Relaxed structures from a DFT study of Mg on Ca's site in CaF2 (Fm-3m)

They can include metastable forms and reference structures, such as a clean host or a free molecule. Learned potentials proposed many of the starting structures, and made any amorphous part.

A periodic cell (Ca19F40Mg), relaxed in r2SCAN:
60
Lattice="-2.7192 5.4383 8.1575 8.1575 5.4383 2.7192 -8.1575 5.4383 -2.7192" pbc="T T T"
F -4.103 4.072 -1.345
F -6.753 6.837 -1.324
Ca -2.697 2.708 -0.007
Ca -5.437 5.457 -0.014
Ca 0.006 5.45 0.011
Ca -2.687 8.188 0.02
Mg 0.016 10.843 0.017
F 1.239 9.677 1.235
F -4.07 6.818 1.349
F -1.348 4.024 1.365
F -4.071 4.092 1.381
F 1.38 4.124 1.365
F -6.794 6.79 1.385
F -1.353 6.772 1.385
F 4.051 6.799 1.375
F 1.355 6.861 1.364
F -4.075 9.539 1.365
F -1.342 9.503 1.371
Ca 0.024 2.7 2.701
Ca -2.713 5.437 2.725
Ca 2.728 5.454 2.735
Ca -5.429 8.165 2.725
Ca -0.001 8.182 2.718
Ca -2.68 10.872 2.707
F 6.967 6.641 3.92
F 1.377 9.512 4.042
F -1.36 12.26 4.039
F -1.352 4.092 4.074
F 1.352 4.074 4.085
F -4.066 6.789 4.057
F -1.34 6.819 4.133
F 1.377 6.794 4.087
F 4.141 6.817 4.098
F -9.509 9.498 4.087
F -6.783 9.534 4.088
F -4.06 9.515 4.087
F -1.351 9.53 4.099
F -4.082 12.237 4.087
Ca 2.723 8.162 5.446
Ca -5.435 10.894 5.439
Ca 0.012 10.872 5.443
Ca -0.023 5.433 5.472
Ca -2.728 8.142 5.468
Ca -2.698 13.622 5.459
F 1.312 6.816 6.797
F -4.132 6.868 6.753
F -1.356 9.465 6.811
F 1.366 9.53 6.795
F -4.081 9.579 6.807
F -6.76 12.24 6.8
F -1.35 12.206 6.788
F -4.06 12.311 6.809
F 1.365 12.257 6.819
F 4.079 9.511 6.851
F -1.523 6.643 6.964
Ca -0.006 8.143 8.177
Ca 2.736 10.9 8.185
Ca -0.014 13.623 8.159
F 1.403 9.51 9.519
F 4.22 9.694 9.661

A periodic cell (Ca19F40Mg, charge +2), relaxed in r2SCAN:
60
Lattice="-2.7192 5.4383 8.1575 8.1575 5.4383 2.7192 -8.1575 5.4383 -2.7192" pbc="T T T"
F -4.114 4.061 -1.32
F -4.289 6.84 -1.321
Ca -2.668 2.672 0.005
Mg -0.245 10.611 0.032
Ca -5.368 5.343 0.087
Ca -0.005 5.451 0.071
Ca -2.765 8.145 0.068
F -6.803 6.773 1.164
F -1.344 9.497 1.313
F 1.212 9.847 1.337
F -4.048 4.007 1.405
F -1.367 4.037 1.396
F 1.383 3.974 1.383
F -4.057 6.733 1.396
F 1.379 6.868 1.381
F -4.066 9.509 1.384
F -1.333 6.777 1.647
Ca 2.767 5.45 2.728
Ca -5.41 8.123 2.702
Ca 0.066 8.252 2.726
Ca -2.702 10.879 2.736
Ca -0.062 2.756 2.774
Ca -2.767 5.361 2.765
F 7.143 6.621 4.037
F 1.415 4.017 4.058
F -1.336 4.124 4.14
F -4.013 6.844 4.099
F 1.362 6.758 4.083
F 4.172 6.782 4.097
F -6.764 9.468 4.127
F -1.383 9.498 4.071
F 1.387 9.493 4.109
F -4.153 9.601 4.065
F -1.393 12.272 4.091
F -9.609 9.639 4.186
F -4.106 12.246 4.153
F -1.317 6.843 4.487
Ca -2.916 8.367 5.444
Ca -0.006 10.903 5.421
Ca 0.18 5.256 5.451
Ca 2.738 8.123 5.473
Ca -5.504 10.924 5.495
Ca -2.744 13.607 5.512
F -1.391 6.789 6.3
F 1.364 12.249 6.745
F 1.276 6.806 6.822
F -1.379 9.495 6.809
F 1.415 9.585 6.77
F -1.378 12.244 6.828
F -3.951 6.734 6.874
F 4.082 9.511 6.867
F -4.145 9.583 6.859
F -4.144 12.254 6.926
F -1.526 6.68 7.989
Ca 0.15 8.355 8.135
Ca 2.771 10.93 8.174
Ca -0.006 13.621 8.154
F 1.433 9.567 9.539
F 1.39 12.258 9.503
F 4.101 9.553 9.628

A periodic cell (Ca19F40Mg, charge -2), relaxed in r2SCAN:
60
Lattice="-2.7192 5.4383 8.1575 8.1575 5.4383 2.7192 -8.1575 5.4383 -2.7192" pbc="T T T"
Mg -7.846 5.364 -2.399
F -5.642 7.935 -0.189
Ca -5.484 5.565 -0.055
Ca -2.787 8.17 -0.067
Ca -2.739 2.705 -0.022
F -1.233 9.68 1.22
F -4.127 4.041 1.32
F -1.399 4.182 1.302
F 1.235 4.165 1.266
F -1.376 6.902 1.285
F -4.014 6.724 1.393
F 1.345 6.756 1.357
F 4.06 6.792 1.364
F 1.411 9.356 1.408
F -4.002 9.508 1.372
F -6.878 6.695 1.518
Ca -5.446 8.118 2.619
Ca 0.128 2.621 2.655
Ca 2.67 5.335 2.695
Ca -2.723 5.383 2.691
Ca -0.024 8.147 2.7
Ca -2.703 10.885 2.706
F -1.408 6.737 3.973
F 3.951 6.728 4.044
F -6.839 9.439 4.046
F -4.102 9.486 4.026
F -1.401 9.454 4.037
F -4.06 12.239 4.04
F -1.353 4.019 4.08
F 1.317 4.124 4.135
F -4.103 6.782 4.059
F 1.285 6.789 4.05
F 1.323 9.495 4.086
F -9.648 9.652 4.196
F -1.37 12.162 4.171
F 6.507 7.055 4.311
Ca -0.04 5.432 5.445
Ca -2.758 8.118 5.436
Ca 2.679 8.131 5.407
Ca -5.423 10.816 5.37
Ca -2.722 13.603 5.432
Ca -0.032 10.808 5.487
F -1.169 7.013 6.534
F 4.069 9.508 6.742
F -6.646 12.164 6.69
F -4.051 12.183 6.723
F -4.071 6.739 6.816
F 1.422 6.713 6.752
F 1.328 9.438 6.816
F -6.797 9.519 6.769
F -4.109 9.477 6.755
F -1.44 9.586 6.779
F 1.36 12.187 6.837
F -1.352 12.311 6.821
Ca -2.768 10.913 8.117
Ca 2.743 10.861 8.162
Ca 0.014 13.576 8.17
Ca -0.09 8.07 8.287
F 3.989 9.396 9.413
F 1.354 9.588 9.458

A periodic cell (Ca19F40Mg, charge -1, atomic moments summing to 0.3 μB), relaxed in r2SCAN:
60
Lattice="-2.7192 5.4383 8.1575 8.1575 5.4383 2.7192 -8.1575 5.4383 -2.7192" pbc="T T T"
F -6.566 7.015 -1.124
Ca -2.692 2.706 0.012
Ca -5.444 5.439 -0.006
Ca -2.724 8.155 -0.004
F -1.365 6.833 1.342
F -1.322 9.567 1.264
F -4.07 4.069 1.365
F -1.355 4.143 1.357
F 1.352 4.15 1.352
F 4.078 4.086 1.373
F -4.075 6.799 1.366
F 1.354 6.794 1.366
F 4.079 6.803 1.372
F 1.44 9.437 1.447
F -4.067 9.51 1.369
F -6.797 6.794 1.455
Ca 0.011 2.708 2.71
Ca -2.718 5.44 2.714
Ca 2.708 5.441 2.723
Ca -5.44 8.16 2.731
Ca 0.005 8.19 2.707
Ca -2.694 10.883 2.708
F -1.371 6.792 4.022
F -1.355 4.079 4.087
F 1.37 4.087 4.088
F -4.084 6.797 4.085
F 1.335 6.808 4.08
F 4.027 6.784 4.078
F -6.814 9.515 4.077
F -4.075 9.515 4.079
F -1.364 9.511 4.067
F 1.359 9.521 4.127
F -9.607 9.569 4.118
F -4.048 12.238 4.072
F -1.346 12.224 4.137
F 6.663 6.924 4.21
Ca 2.722 8.157 5.441
Ca -5.414 10.867 5.436
Ca -2.704 13.595 5.432
Ca -0.011 5.452 5.451
Ca -2.705 8.142 5.456
Ca 0.005 10.878 5.464
F -1.227 6.925 6.656
F -4.05 6.708 6.823
F 1.424 6.785 6.799
F -6.746 9.519 6.8
F -4.059 9.497 6.798
F 1.368 9.514 6.819
F 4.082 9.522 6.802
F -1.362 9.575 6.799
F -6.707 12.225 6.789
F -4.045 12.232 6.785
F 1.363 12.242 6.841
F -1.342 12.277 6.82
Mg -2.872 16.127 8.002
Ca -0.012 8.139 8.167
Ca -2.714 10.894 8.157
Ca 2.712 10.878 8.165
Ca -0.008 13.633 8.183
F 4.082 9.509 9.517

A periodic cell (Ca19F40Mg, charge +1, atomic moments summing to 1 μB), relaxed in r2SCAN:
60
Lattice="-2.7192 5.4383 8.1575 8.1575 5.4383 2.7192 -8.1575 5.4383 -2.7192" pbc="T T T"
F -4.074 4.053 -1.334
F -4.212 6.815 -1.327
Ca -2.654 2.657 0.017
Ca -5.386 5.344 0.037
Ca -0.001 5.455 0.026
Ca -2.746 8.136 0.036
Mg -0.205 10.656 0.021
F 1.186 1.21 0.478
F -6.8 6.782 1.13
F -1.332 9.527 1.306
F -4.037 4.043 1.387
F 1.377 3.995 1.376
F -1.36 4.069 1.378
F -4.085 6.755 1.394
F -1.358 6.796 1.449
F 1.375 6.81 1.379
F -4.073 9.503 1.373
F 1.257 9.639 1.363
Ca -0.065 2.75 2.738
Ca 2.744 5.44 2.725
Ca -5.446 8.149 2.701
Ca 0.011 8.175 2.743
Ca -2.705 10.882 2.727
Ca -2.721 5.436 2.767
F -1.352 4.087 4.125
F 1.363 4.057 4.076
F 6.94 6.676 4.076
F -4.08 6.831 4.108
F 1.383 6.779 4.09
F 4.13 6.782 4.082
F -6.824 9.506 4.1
F -4.122 9.545 4.074
F -1.369 9.529 4.07
F 1.378 9.499 4.102
F -4.067 12.241 4.115
F -1.374 12.27 4.101
F -1.34 6.821 4.218
F -9.649 9.698 4.194
Ca 0.059 5.381 5.445
Ca -2.789 8.236 5.43
Ca 0 10.911 5.412
Ca 2.751 8.14 5.454
Ca -5.463 10.889 5.465
Ca -2.738 13.621 5.494
F -1.255 6.928 6.635
F 1.346 12.256 6.744
F 1.377 6.809 6.818
F -4.094 9.507 6.822
F 4.088 9.527 6.842
F -1.356 9.579 6.8
F 1.4 9.566 6.776
F -4.127 12.232 6.847
F -1.374 12.3 6.821
F -3.912 6.681 6.896
Ca 0.102 8.278 8.121
Ca 2.756 10.906 8.178
Ca -0.037 13.64 8.173
F 1.399 9.544 9.524
F 1.399 12.256 9.497
F 4.09 9.536 9.613

A periodic cell (Ca19F40Mg), relaxed in r2SCAN:
60
Lattice="-2.7192 5.4383 8.1575 8.1575 5.4383 2.7192 -8.1575 5.4383 -2.7192" pbc="T T T"
F -4.089 4.075 -1.359
F -6.862 6.73 -1.431
F -4.091 6.804 -1.358
Mg 0.008 0.007 0.005
Ca -2.696 2.694 0.003
Ca -5.45 5.437 -0.025
Ca 0.001 5.439 0
Ca -2.697 8.184 0.003
F -6.792 6.797 1.337
F -1.292 9.583 1.298
F 1.301 9.578 1.297
F -4.074 4.076 1.361
F -1.356 4.07 1.367
F 1.366 4.066 1.358
F -4.074 6.8 1.363
F -1.356 6.811 1.366
F 1.367 6.808 1.358
F -4.058 9.518 1.365
Ca 0.003 2.695 2.699
Ca -2.723 5.439 2.723
Ca 2.724 5.439 2.725
Ca -5.438 8.158 2.719
Ca 0.004 8.185 2.698
Ca -2.692 10.877 2.707
F 6.863 6.738 4.022
F -1.358 4.074 4.092
F 1.362 4.078 4.075
F -4.083 6.799 4.101
F -1.359 6.803 4.089
F 1.362 6.802 4.076
F 4.1 6.797 4.084
F -6.818 9.518 4.074
F -4.08 9.515 4.082
F -1.36 9.512 4.068
F 1.365 9.519 4.061
F -9.586 9.588 4.144
F -4.08 12.24 4.084
F -1.359 12.241 4.069
Ca 2.721 8.159 5.438
Ca -5.441 10.876 5.435
Ca 0.006 10.879 5.436
Ca -0.024 5.44 5.452
Ca -2.72 8.133 5.461
Ca -2.722 13.622 5.462
F 1.342 6.797 6.794
F -4.083 9.504 6.801
F -1.361 9.511 6.793
F 1.357 9.515 6.797
F 4.075 9.519 6.817
F -4.084 12.244 6.802
F 1.356 12.241 6.796
F -1.362 12.251 6.793
F -4.012 6.73 6.869
F -1.42 6.742 6.854
Ca -0.02 8.134 8.155
Ca 2.734 10.876 8.185
Ca -0.02 13.623 8.156
F 1.369 9.513 9.518
F 1.374 12.242 9.516
F 4.134 9.573 9.579

A periodic cell (Ca19F40Mg, charge -2), relaxed in r2SCAN:
60
Lattice="-2.7192 5.4383 8.1575 8.1575 5.4383 2.7192 -8.1575 5.4383 -2.7192" pbc="T T T"
F -5.633 7.912 -0.232
Ca -5.462 5.548 -0.075
Ca -2.751 8.154 -0.082
Ca -2.723 2.701 -0.024
Mg 0.271 10.671 0.247
F 1.26 4.146 1.234
F -4.104 4.024 1.331
F -1.374 4.178 1.273
F 1.375 6.731 1.346
F -1.346 6.883 1.269
F -1.233 9.63 1.263
F -3.979 6.711 1.361
F 1.404 9.327 1.355
F -3.981 9.49 1.353
F -6.855 6.673 1.493
Ca 0.14 2.607 2.635
Ca -5.421 8.093 2.582
Ca 2.7 5.294 2.667
Ca -2.702 5.366 2.671
Ca 0.005 8.117 2.695
Ca -2.68 10.877 2.691
F -1.385 6.721 3.946
F 3.959 6.704 4.028
F -4.073 6.765 4.023
F 1.317 6.764 4.036
F -6.784 9.42 4.032
F -1.37 9.443 4.032
F -4.071 9.469 4.007
F -4.033 12.227 4.036
F -1.334 4.011 4.054
F 1.338 4.099 4.115
F 1.358 9.476 4.051
F -9.548 9.602 4.157
F -1.345 12.152 4.168
F 6.501 7.072 4.322
Ca -0.005 5.419 5.42
Ca -2.726 8.114 5.419
Ca 2.703 8.108 5.394
Ca -5.401 10.817 5.352
Ca -2.68 13.604 5.426
Ca -0.001 10.787 5.466
F -1.133 7.005 6.494
F 1.444 6.703 6.742
F -4.089 9.514 6.733
F -6.624 12.139 6.677
F -4.03 12.235 6.716
F -4.102 6.82 6.753
F 1.362 9.434 6.789
F -6.784 9.497 6.762
F 4.09 9.488 6.775
F -1.414 9.571 6.763
F 1.396 12.17 6.821
F -1.322 12.283 6.806
Ca -2.742 10.907 8.099
Ca 2.781 10.857 8.161
Ca 0.05 13.549 8.153
Ca -0.062 8.05 8.252
F 1.431 9.546 9.433
F 4.154 9.517 9.526
F 1.355 12.199 9.514

A periodic cell (Ca19F40Mg, charge -2), relaxed in r2SCAN:
60
Lattice="-2.7192 5.4383 8.1575 8.1575 5.4383 2.7192 -8.1575 5.4383 -2.7192" pbc="T T T"
F -4.095 4.001 -1.315
F -6.544 7.042 -1.066
Ca -2.713 2.657 0.013
Ca -5.453 5.423 -0.02
Ca -0.024 5.439 0.039
Ca -2.715 8.133 0.009
F -1.417 6.695 1.32
F 1.239 9.623 1.285
F -4.111 4.017 1.38
F -1.397 3.97 1.379
F 1.314 4.159 1.397
F 4.007 6.739 1.401
F -4.108 6.775 1.362
F 1.312 6.858 1.372
F -4.124 9.492 1.367
F -6.824 6.718 1.494
F -1.461 9.348 1.456
Ca 0.024 2.694 2.748
Ca -2.775 5.37 2.709
Ca 2.706 5.366 2.717
Ca -2.687 10.821 2.695
Ca -5.457 8.116 2.767
Ca -0.03 8.153 2.79
F -1.451 6.717 3.917
F -9.379 9.31 3.937
F -1.379 4.067 4.036
F 6.952 6.601 3.956
F 1.432 6.708 4.016
F 1.403 9.496 4.033
F -1.349 12.227 4.047
F 1.338 4.03 4.133
F -4.112 6.714 4.064
F 4.124 6.766 4.101
F -4.029 9.433 4.098
F -6.743 9.481 4.13
F -1.384 9.582 4.08
F -4.02 12.172 4.071
Ca -2.68 13.574 5.434
Ca -0.059 5.543 5.504
Ca -2.555 8.067 5.503
Ca 2.623 8.09 5.463
Ca -5.368 10.791 5.468
Ca -0.005 10.759 5.491
F -0.166 7.914 5.635
F -4.224 6.861 6.727
F 4.056 9.43 6.842
F -6.689 12.137 6.819
F -1.366 12.162 6.802
F -4.046 12.278 6.784
F 1.527 6.676 6.896
F -4.077 9.512 6.851
F 1.433 9.547 6.852
F -1.43 9.587 6.915
F 1.334 12.213 6.877
Mg -2.674 5.602 7.92
Ca -0.045 8.043 8.031
Ca 2.727 10.852 8.199
Ca -0.04 13.604 8.171
F 1.381 9.445 9.519
F 4.206 9.635 9.667

A periodic cell (Ca38F78Mg), relaxed in r2SCAN:
117
Lattice="-8.1575 5.4383 8.1575 -8.1575 -8.1575 5.4383 8.1575 5.4383 8.1575" pbc="T T T"
F -1.349 -1.365 1.355
Ca -2.689 -0.014 2.687
F -1.357 1.358 4.026
F -4.087 -4.09 4.086
F -4.071 -1.365 4.069
F -1.356 -1.359 4.08
F -4.065 1.351 4.063
F 1.363 1.361 4.097
Ca -2.724 -2.724 5.44
Ca -5.432 -0.002 5.43
Ca 0.003 -0.002 5.431
Ca -2.716 2.718 5.424
Ca 2.731 2.722 5.443
Ca -5.467 -5.464 5.457
F -6.776 -6.786 6.824
F -6.799 -4.063 6.796
F -4.087 -4.085 6.805
F -6.802 -1.356 6.799
F -4.078 -1.358 6.793
F -1.357 -1.359 6.792
F -6.797 1.352 6.795
F -4.085 1.368 6.789
F -1.356 1.362 6.776
F 1.363 1.358 6.805
F -6.801 4.074 6.806
F -4.069 4.08 6.793
F -1.356 4.077 6.797
F 1.377 4.08 6.798
F 4.126 4.079 6.8
Ca -8.14 -5.461 8.132
Ca -2.723 0.007 8.149
Ca -5.459 2.743 8.143
Ca -5.435 -2.712 8.162
Ca -8.158 0.007 8.155
Ca 0.002 2.715 8.161
Mg -8.146 5.407 8.169
Ca -2.726 5.439 8.158
F -6.924 4.218 9.388
F -9.51 -4.085 9.508
F -6.794 -4.08 9.514
F -4.07 -4.068 9.524
F -9.522 -1.364 9.517
F -1.356 -1.357 9.49
F -6.8 -1.341 9.516
F -4.076 -1.348 9.523
F -9.518 1.349 9.516
F -6.801 1.408 9.517
F -4.086 1.371 9.507
F -1.366 1.358 9.518
F 1.357 1.354 9.522
F -4.124 4.081 9.519
F -1.371 4.083 9.514
F 1.356 4.078 9.519
F 4.076 4.077 9.515
Ca -8.158 -2.723 10.872
Ca -2.695 -2.698 10.896
Ca -10.888 -0.004 10.878
Ca -5.442 0.012 10.876
Ca -0.019 -0.021 10.899
Ca -8.168 2.741 10.855
Ca -2.728 2.727 10.875
Ca 2.718 2.707 10.878
Ca 0.002 5.445 10.881
Ca -5.458 5.453 10.86
F -12.292 -1.36 12.237
F -9.536 -1.36 12.235
F -6.811 -1.358 12.237
F -4.102 -1.357 12.236
F -1.398 -1.323 12.201
F 1.357 1.31 12.238
F -9.522 1.365 12.234
F -6.803 1.369 12.229
F -4.074 1.357 12.234
F -1.358 1.388 12.235
F -6.795 4.075 12.2
F -4.081 4.087 12.234
F -1.361 4.09 12.238
F 1.362 4.063 12.233
F -4.082 6.803 12.234
F -1.351 6.809 12.243
F 1.363 6.804 12.242
Ca -5.43 -2.718 13.595
Ca -8.158 0.005 13.593
Ca -2.693 -0.021 13.578
Ca -5.432 2.716 13.59
Ca -0.001 2.717 13.597
Ca -2.722 5.448 13.594
Ca 0.012 8.184 13.62
F -1.203 -1.505 14.798
F -4.07 1.357 14.948
F -12.217 -1.359 14.956
F -9.509 -1.357 14.957
F -6.776 -1.359 14.953
F -4.026 -1.358 14.956
F -1.363 1.317 14.96
F -9.515 1.362 14.97
F -6.796 1.36 14.954
F -6.794 4.08 14.956
F -4.078 4.079 14.959
F -1.36 4.081 14.955
F -4.069 6.802 14.962
F -1.363 6.843 14.955
F -1.219 9.671 15.092
Ca -10.873 0.004 16.325
Ca -5.425 0 16.312
Ca -8.155 2.722 16.32
Ca -2.723 2.71 16.32
Ca -5.433 5.441 16.326
Ca -2.694 8.182 16.326
F -9.516 1.361 17.721
F -6.795 1.36 17.667
F -4.088 1.358 17.684
F -6.796 4.081 17.722
F -4.085 4.071 17.68
F -4.072 6.803 17.678
Ca -5.468 2.707 19.063
F -6.957 3.93 20.544

A periodic cell (Ca38F78Mg, charge +2), relaxed in r2SCAN:
117
Lattice="-8.1575 5.4383 8.1575 -8.1575 -8.1575 5.4383 8.1575 5.4383 8.1575" pbc="T T T"
F -1.371 -1.374 1.308
Ca -2.71 -0.03 2.73
F 1.355 1.368 3.89
F -4.042 -4.034 4.041
F -4.08 -1.365 4.079
F -1.344 -1.342 4.071
F -4.072 1.326 4.081
F -1.365 1.362 4.074
F -6.963 -6.937 5.255
Ca -5.283 -5.268 5.409
Ca -2.696 -2.685 5.439
Ca -5.451 -0.009 5.439
Ca 2.72 2.741 5.419
Ca 0 -0.001 5.454
Ca -2.699 2.673 5.459
F -9.159 -6.963 6.75
F 1.371 1.36 6.729
F -6.777 -4.249 6.811
F -4.046 -4.029 6.811
F -6.806 -1.406 6.813
F -4.085 -1.352 6.798
F -1.351 -1.367 6.802
F -1.351 1.343 6.797
F -6.803 1.381 6.81
F -4.105 1.365 6.805
F -4.058 4.027 6.838
F -1.38 4.092 6.809
F 1.364 4.083 6.791
F 4.091 4.074 6.792
F -6.895 4.189 6.9
Ca -2.761 0.01 8.145
Ca -0.016 2.753 8.13
Ca -8.231 -5.372 8.233
Ca -5.437 -2.697 8.189
Ca -8.16 0.014 8.176
Ca -5.473 2.735 8.167
Ca -2.74 5.443 8.185
Ca 2.727 5.432 8.154
F -9.529 -4.057 9.547
F -4.083 -4.071 9.518
F -6.818 -4.05 9.526
F -9.537 -1.353 9.522
F -4.067 -1.351 9.535
F -6.799 -1.313 9.531
F -1.329 -1.325 9.515
F 1.305 1.322 9.477
F -9.528 1.367 9.539
F -4.118 1.38 9.523
F -1.445 1.431 9.487
F -6.82 1.475 9.538
F -4.148 4.089 9.542
F -1.393 4.098 9.526
F 1.342 4.064 9.512
F 4.075 4.069 9.518
F -6.968 4.435 9.518
Ca -0.206 0.178 10.845
Ca -8.167 -2.689 10.902
Ca -2.716 -2.709 10.897
Ca -10.867 -0.006 10.87
Ca -5.445 0.019 10.897
Ca -8.176 2.733 10.909
Ca -2.769 2.749 10.89
Ca 2.702 2.738 10.856
Ca -0.009 5.437 10.885
Ca -5.391 5.365 10.981
F -12.315 -1.373 12.244
F -4.052 -1.356 12.244
F 1.34 1.293 12.223
F -9.518 1.368 12.25
F 1.352 4.048 12.241
F -1.359 4.074 12.246
F -1.358 6.807 12.249
F 1.352 6.806 12.25
F -9.56 -1.356 12.255
F -6.801 -1.353 12.253
F -1.262 -1.431 12.296
F -4.083 1.348 12.264
F -6.807 1.37 12.255
F -1.413 1.395 12.263
F -6.785 4.064 12.328
F -4.076 4.057 12.284
F -4.077 6.779 12.26
Ca -8.171 -0.01 13.603
Ca -2.696 -0.03 13.595
Ca -0.001 2.715 13.614
Ca -2.692 5.433 13.615
Ca -0.002 8.159 13.618
Ca -5.434 2.68 13.656
F -4.076 6.806 14.946
F -9.587 -1.356 14.975
F -6.788 -1.376 14.958
F -3.976 -1.378 14.961
F -12.44 -1.329 14.985
F -9.534 1.343 14.975
F -6.816 1.34 14.986
F -4.067 1.333 14.969
F -1.363 1.314 14.965
F -4.08 4.084 14.972
F -1.346 4.064 14.967
F -1.362 6.809 14.972
F -1.335 9.549 15.042
F -6.805 4.066 15.183
Ca -10.896 -0.004 16.35
Ca -5.428 -0.045 16.306
Ca -8.228 2.645 16.318
Ca -2.714 2.72 16.305
Ca -5.387 5.497 16.288
Ca -2.748 8.132 16.322
Mg -0.258 10.603 16.352
F -4.026 1.281 17.658
F -9.529 1.357 17.726
F -6.77 1.387 17.698
F -4.124 4.033 17.673
F -4.101 6.779 17.684
F -6.782 4.099 18.059
Ca -5.271 2.52 19.02
F -6.834 4.053 19.888

A periodic cell (Ca38F78Mg, charge -2), relaxed in r2SCAN:
117
Lattice="-8.1575 5.4383 8.1575 -8.1575 -8.1575 5.4383 8.1575 5.4383 8.1575" pbc="T T T"
F -1.218 -1.242 1.259
Ca -2.699 0.025 2.708
F -1.376 -1.392 4.044
F -4.09 -4.088 4.068
F -4.092 -1.348 4.087
F -4.089 1.364 4.076
F -1.376 1.315 4.165
F 1.288 1.275 4.233
Ca -2.731 -2.724 5.415
Ca -5.444 0.014 5.449
Ca -2.703 2.706 5.418
Ca 2.704 2.713 5.357
Ca -0.025 -0.036 5.465
Ca -5.507 -5.5 5.576
F -4.015 -4.012 6.746
F -6.882 -3.927 6.721
F -4.092 -1.352 6.796
F -1.384 -1.388 6.801
F -6.801 -1.294 6.803
F -4.072 1.348 6.798
F -1.365 1.341 6.84
F 1.363 1.346 6.844
F -6.794 1.423 6.798
F -4.099 4.046 6.774
F -1.357 4.047 6.79
F 1.344 4.067 6.816
F 4.042 4.073 6.814
F -6.901 4.204 6.932
F -5.613 -5.614 7.984
Ca -8.023 -5.502 8.094
Ca -5.448 -2.821 8.149
Ca -2.692 5.405 8.134
Ca -8.149 0.003 8.166
Ca -2.732 -0.019 8.17
Ca -5.423 2.724 8.162
Ca 0.015 2.696 8.169
Ca 2.714 5.423 8.158
Mg -7.829 5.358 8.488
F -9.522 -4.086 9.503
F -6.802 -1.375 9.511
F -4.089 -1.366 9.517
F -1.362 -1.356 9.509
F -9.524 -1.343 9.523
F -6.799 1.305 9.519
F -4.086 1.347 9.516
F -9.516 1.397 9.526
F -1.374 1.361 9.523
F 1.367 1.356 9.532
F -4.052 4.059 9.505
F -1.328 4.073 9.516
F 1.374 4.079 9.532
F 4.127 4.07 9.528
F -6.85 -4.022 9.588
F -4.032 -4.035 9.571
F -6.734 3.922 9.572
Ca -8.172 -2.725 10.878
Ca -2.683 -2.704 10.92
Ca -10.896 -0.001 10.889
Ca -5.439 -0.027 10.873
Ca 0 -0.001 10.918
Ca -8.143 2.715 10.887
Ca -2.739 2.734 10.871
Ca 2.718 2.712 10.897
Ca -0.004 5.468 10.882
Ca -5.468 5.591 10.85
F -12.15 -1.398 12.222
F -9.484 -1.364 12.235
F -6.795 -1.373 12.241
F -4.087 -1.36 12.24
F -1.36 -1.342 12.242
F -9.518 1.344 12.233
F -6.8 1.336 12.24
F -4.094 1.355 12.225
F -1.387 1.403 12.217
F 1.328 1.459 12.233
F -4.079 4.077 12.239
F -1.377 4.116 12.221
F 1.358 4.137 12.233
F -1.348 6.82 12.247
F 1.355 6.826 12.249
F -6.809 4.052 12.254
F -4.009 6.754 12.317
Ca -8.165 -0.007 13.603
Ca -2.686 -0.003 13.599
Ca -5.436 2.726 13.577
Ca -0.029 2.766 13.573
Ca -2.714 5.441 13.615
Ca -0.024 8.207 13.619
F -12.089 -1.442 14.881
F -4.17 -1.376 14.946
F -9.512 1.347 14.939
F -4.091 1.361 14.95
F -1.379 1.453 14.925
F -6.798 4.059 14.941
F -1.426 9.465 14.896
F -9.488 -1.361 14.962
F -6.814 -1.357 14.957
F -6.799 1.352 14.965
F -4.082 4.075 14.956
F -1.361 4.118 14.968
F -4.072 6.807 14.973
F -1.343 6.79 14.974
F -1.597 -1.145 15.165
Ca -10.972 -0.005 16.307
Ca -5.437 0.004 16.318
Ca -8.167 2.705 16.313
Ca -2.707 2.706 16.309
Ca -5.44 5.44 16.32
Ca -2.695 8.192 16.303
F -9.516 1.366 17.64
F -6.819 4.063 17.592
F -6.793 1.364 17.714
F -4.078 1.364 17.668
F -4.076 4.082 17.663
F -4.074 6.805 17.677
Ca -5.442 2.75 19.054
F -6.588 4.293 20.159
